Orthorhombic STe2 from first principles

STe2 was derived from SO2 (Aea2) by replacing O by Te.

How was it computed?
VASP relaxed the cell in rev-vdW-DF2, with PBE PAW potentials (S, Te), a 520 eV cutoff, Gaussian smearing of 0.1 eV. That geometry also served for the hybrid HSE06+D3(BJ) (VASP) and TASK (VASP).

Computing times, on virtual CPUs of a shared Intel Xeon server
Method | k-points | One run
rev-vdW-DF2 (VASP) | 4×5×5 | 96 s on 1 CPU
TASK (VASP) | 4×5×5 | 2 min on 1 CPU
HSE06+D3(BJ) (VASP) | 6×6×6 | 8.7 min on 8 CPUs
RPA@r2SCAN (VASP) | n/a | 70 min on 16 CPUs
One run is the wall time to compute the 6-atom cell from scratch, at fixed geometry with those k-points, plus any analysis of its bands, orbitals and charges, which differs between methods. HSE06+D3(BJ) (VASP) takes its exact exchange from every second k-point along each axis. The RPA's time for a cell covers about twenty starts of its program, on the primitive cell and several k-meshes, which count as one run.

An atom moved by 1.9 Å as the cell relaxed, so its bonds may not be those that it was built with. The cell's proportions changed by 92% as it relaxed. A machine-learned potential finds that this structure, once disturbed, distorts and gains at least 129 meV per atom. The formation energy's elemental references include the S8 molecule. HSE06+D3(BJ) tends to make a metal's bands too wide and its moments too large, so a GGA is often nearer to measurement. TASK is a meta-GGA for band gaps, whose exchange depends strongly on the kinetic energy density, with LDA correlation. The density of states is a broadened average over interpolated bands, and can be 20% or more from the value at the Fermi level itself.

What does the calculation predict?
Property | Method and value
Formation energy (eV/atom) | rev-vdW-DF2 gives 0.132
Volume per atom (Å³) | rev-vdW-DF2 gives 30.49
Density of states within 0.4 eV of E_F (states/eV per atom) | rev-vdW-DF2 gives 0.37, HSE06+D3(BJ) gives 0.22, TASK gives 0.26

It has no band gap in rev-vdW-DF2, and the states at the Fermi level are mainly Te p and S p. It has none in HSE06+D3(BJ) either. With 5×7×7 k-points in place of 4×5×5, rev-vdW-DF2 gives a density of states within 0.4 eV of E_F of 0.33 states/eV per atom. r2SCAN+D3(BJ) in the program VASP has no result, as it relaxes the crystal to another structure. r2SCAN+D3(BJ) in the program GPAW has no result, as it relaxes the crystal to another structure.

What is known of its stability?
In rev-vdW-DF2 it is unstable against its elements. The RPA's numerical error is about 5 meV per atom in a crystal with a clear gap and 15 in one without, or at times three times that, so it doesn't resolve smaller differences. In RPA@r2SCAN (VASP), at the rev-vdW-DF2 geometry and so with some strain energy, this crystal's formation energy from the elements is 0.188 eV/atom.

Where are the atoms?
The crystal is orthorhombic, Fmm2 (No. 42), with a = 5.582 Å, b = 10.432 Å, c = 6.283 Å. Its sites are Te 8c (0, 0.1827, 0.340); S 4a (0, 0, 0.084).